Relaxed structures: KAu3S2

A uniaxial stress strained KAu3S2 along [001]. Positive strain is tensile. Indices refer to the conventional cell of the ordered crystal (C2/m). The atoms and the rest of the lattice relaxed, so that the only stress is the imposed one.

KAu3S2 (C2/m), unstable to distortion according to a learned potential, relaxed in r2SCAN (VASP):
{"group": "C2/m", "cell": {"a": 18.188, "b": 4.417, "c": 8.708, "beta": 115.31}, "sites": [["Au", "4i", 0.0391, 0, 0.3855], ["Au", "4i", 0.1427, 0.5, 0.2759], ["Au", "4i", 0.2021, 0.5, 0.6592], ["K", "4i", 0.129, 0, 0.9616], ["S", "4i", 0.0184, 0.5, 0.2875], ["S", "4i", 0.2356, 0, 0.7499]]}

KAu3S2 (C2/m), +0.75% uniaxial strain along [001], relaxed in r2SCAN (VASP):
{"group": "C2/m", "cell": {"a": 18.009, "b": 4.417, "c": 8.784, "beta": 115.28}, "sites": [["Au", "4i", 0.0374, 0, 0.3829], ["Au", "4i", 0.1426, 0.5, 0.2764], ["Au", "4i", 0.2004, 0.5, 0.6573], ["K", "4i", 0.1298, 0, 0.9657], ["S", "4i", 0.0165, 0.5, 0.2856], ["S", "4i", 0.234, 0, 0.7472]]}

KAu3S2 (C2/m), +0.75% uniaxial strain along [001], relaxed in PBE (VASP) (doubtful: it relaxed to a cell whose proportions differ from the given one's by over 8%):
{"group": "C2/m", "cell": {"a": 19.307, "b": 4.447, "c": 8.705, "beta": 114.84}, "sites": [["Au", "4i", 0.0395, 0, 0.3865], ["Au", "4i", 0.142, 0.5, 0.2754], ["Au", "4i", 0.2141, 0.5, 0.6664], ["K", "4i", 0.1285, 0, 0.9443], ["S", "4i", 0.0256, 0.5, 0.2926], ["S", "4i", 0.2441, 0, 0.7575]]}

KAu3S2 (C2/m), +1.5% uniaxial strain along [001], relaxed in r2SCAN (VASP):
{"group": "C2/m", "cell": {"a": 17.911, "b": 4.416, "c": 8.849, "beta": 115.48}, "sites": [["Au", "4i", 0.037, 0, 0.3829], ["Au", "4i", 0.1426, 0.5, 0.2768], ["Au", "4i", 0.1993, 0.5, 0.6567], ["K", "4i", 0.1301, 0, 0.9675], ["S", "4i", 0.0158, 0.5, 0.2857], ["S", "4i", 0.2333, 0, 0.7465]]}

KAu3S2 (C2/m), +1.5% uniaxial strain along [001], relaxed in PBE (VASP) (doubtful: it relaxed to a cell whose proportions differ from the given one's by over 8%):
{"group": "C2/m", "cell": {"a": 19.215, "b": 4.447, "c": 8.77, "beta": 115.05}, "sites": [["Au", "4i", 0.0392, 0, 0.3866], ["Au", "4i", 0.1419, 0.5, 0.2757], ["Au", "4i", 0.2134, 0.5, 0.6659], ["K", "4i", 0.1288, 0, 0.9457], ["S", "4i", 0.025, 0.5, 0.2929], ["S", "4i", 0.2436, 0, 0.7566]]}

KAu3S2 (C2/m), +2.25% uniaxial strain along [001], relaxed in r2SCAN (VASP):
{"group": "C2/m", "cell": {"a": 17.852, "b": 4.414, "c": 8.915, "beta": 115.83}, "sites": [["Au", "4i", 0.0371, 0, 0.384], ["Au", "4i", 0.1424, 0.5, 0.2767], ["Au", "4i", 0.1988, 0.5, 0.6567], ["K", "4i", 0.1302, 0, 0.9677], ["S", "4i", 0.0154, 0.5, 0.2867], ["S", "4i", 0.2332, 0, 0.7467]]}

KAu3S2 (C2/m), +2.25% uniaxial strain along [001], relaxed in PBE (VASP):
{"group": "C2/m", "cell": {"a": 19.092, "b": 4.446, "c": 8.835, "beta": 115.03}, "sites": [["Au", "4i", 0.0386, 0, 0.3857], ["Au", "4i", 0.1421, 0.5, 0.276], ["Au", "4i", 0.2122, 0.5, 0.6651], ["K", "4i", 0.1288, 0, 0.949], ["S", "4i", 0.0242, 0.5, 0.2923], ["S", "4i", 0.2425, 0, 0.7553]]}

KAu3S2 (C2/m), +2.25% uniaxial strain along [001], other dimensions held, relaxed in r2SCAN (VASP):
{"group": "C2/m", "cell": {"a": 18.206, "b": 4.418, "c": 8.914, "beta": 115.65}, "sites": [["Au", "4i", 0.037, 0, 0.3842], ["Au", "4i", 0.1424, 0.5, 0.2775], ["Au", "4i", 0.203, 0.5, 0.6583], ["K", "4i", 0.13, 0, 0.963], ["S", "4i", 0.0182, 0.5, 0.2891], ["S", "4i", 0.2359, 0, 0.7475]]}

KAu3S2 (C2/m), +2.25% uniaxial strain along [001], other dimensions held, relaxed in PBE (VASP) (doubtful: it relaxed to a cell whose proportions differ from the given one's by over 8%):
{"group": "C2/m", "cell": {"a": 19.488, "b": 4.448, "c": 8.835, "beta": 115.14}, "sites": [["Au", "4i", 0.0387, 0, 0.3865], ["Au", "4i", 0.1417, 0.5, 0.2771], ["Au", "4i", 0.2162, 0.5, 0.6676], ["K", "4i", 0.129, 0, 0.9432], ["S", "4i", 0.0265, 0.5, 0.2949], ["S", "4i", 0.2459, 0, 0.7574]]}
